Computed properties of VTiMoS6 (P3m1)

This crystal was built from WTiMoS6 (P3m1; itself made from MoS2 by substitution) by replacing W by V.

Method
Structure relaxed by r2SCAN+D3(BJ) in our DFT code. Relaxed separately: the hybrid HSE06+D3(BJ) (our DFT code) and rVV10 (our DFT code).

Computing times, on virtual CPUs of a shared AMD EPYC server
Method | k-points | One run
r2SCAN+D3(BJ) (our DFT code) | 12×12×2 | 1.8 min on 1 CPU
r2SCAN+D3(BJ) (VASP) | 12×12×2 | not given
rVV10 (our DFT code) | 12×12×2 | 82 s on 1 CPU
MS0 (VASP) | 12×12×2 | not given
r2SCAN+rVV10 (our DFT code) | 12×12×2 | 76 s on 1 CPU
HSEsol (VASP) | 7×7×1 | not given
HSE06+D3(BJ) (our DFT code) | 11×11×2 | 85 s on 8 CPUs
PBEsol+DMFT (w2dynamics) | 14×14×2 | not given
One run is the wall time to compute the 9-atom cell from scratch, at fixed geometry with those k-points, plus any analysis of its bands, orbitals and charges, which differs between methods. DMFT's k-points and times are for primitive cells, which can have fewer atoms, and one run covers its bands and all the iterations of its loop.

r2SCAN+D3(BJ) tends to overstate a metal's moments. The formation energy's elemental references include the S8 molecule. HSE06+D3(BJ) (our DFT code): In tests on layered crystals, this functional made a layer's own lattice about 1% too small, and put the layers about 3% too close. HSE06+D3(BJ) tends to make a metal's bands too wide and its moments too large, so a GGA is often nearer to measurement. The density of states is a broadened average over interpolated bands, and can be 20% or more from the value at the Fermi level itself. Bulk VTiMoS6 was computed with parallel spins. At its relaxed geometry under rVV10, the lower of two antiparallel starts ends within 15 meV per magnetic atom, so the true order is left open. A review of the runs doubts the density of states from r2SCAN+D3(BJ) (our DFT code), r2SCAN+rVV10 (our DFT code), MS0 (VASP), rVV10 (our DFT code) and HSE06+D3(BJ) (our DFT code), as the average over energy may be far from the value at the Fermi level itself, and can even change the other way.

Structure
data_VTiMoS6
_symmetry_space_group_name_H-M 'P3m1'
_symmetry_Int_Tables_number 156
_cell_length_a 3.222
_cell_length_b 3.222
_cell_length_c 18.059
_cell_angle_alpha 90
_cell_angle_beta 90
_cell_angle_gamma 120
loop_
_atom_site_label
_atom_site_fract_x
_atom_site_fract_y
_atom_site_fract_z
S1 0 0 0.5855
S2 0 0 0.7478
S3 0.6667 0.3333 0.9156
S4 0.6667 0.3333 0.0839
S5 0.3333 0.6667 0.2492
S6 0.3333 0.6667 0.4191
Ti1 0 0 0.9998
Mo1 0.6667 0.3333 0.3342
V1 0.3333 0.6667 0.6668

Properties
Property | r2SCAN+D3(BJ) | HSE06+D3(BJ) | rVV10
Formation energy (eV/atom) | −1.188 | −1.199 | −1.073
Spin moment per atom (μB) | 0.11 | 0.11 | 0.10
Volume per atom (Å³) | 18.03 | 16.86 | 18.58
Density of states at E_F (states/eV per atom) | 0.25 | 0.10 | 0.38

It has no band gap in r2SCAN+D3(BJ), and the states at the Fermi level are mainly Ti d and V d. It has none in HSE06+D3(BJ) either. Dynamical mean-field theory (PBEsol+DMFT in w2dynamics; U = 3.7 eV and J = 0.57 eV on Ti d; U = 4.9 eV and J = 0.64 eV on V d; a static U of 3 eV on S p) describes the paramagnet at 600 K. Such results depend on U and J, and some true Mott insulators stay metals. The paramagnet is a metal whose quasiparticles are damped, so its mass enhancement is rough. It has a mass enhancement of 1.5 and no large unscreened d moment.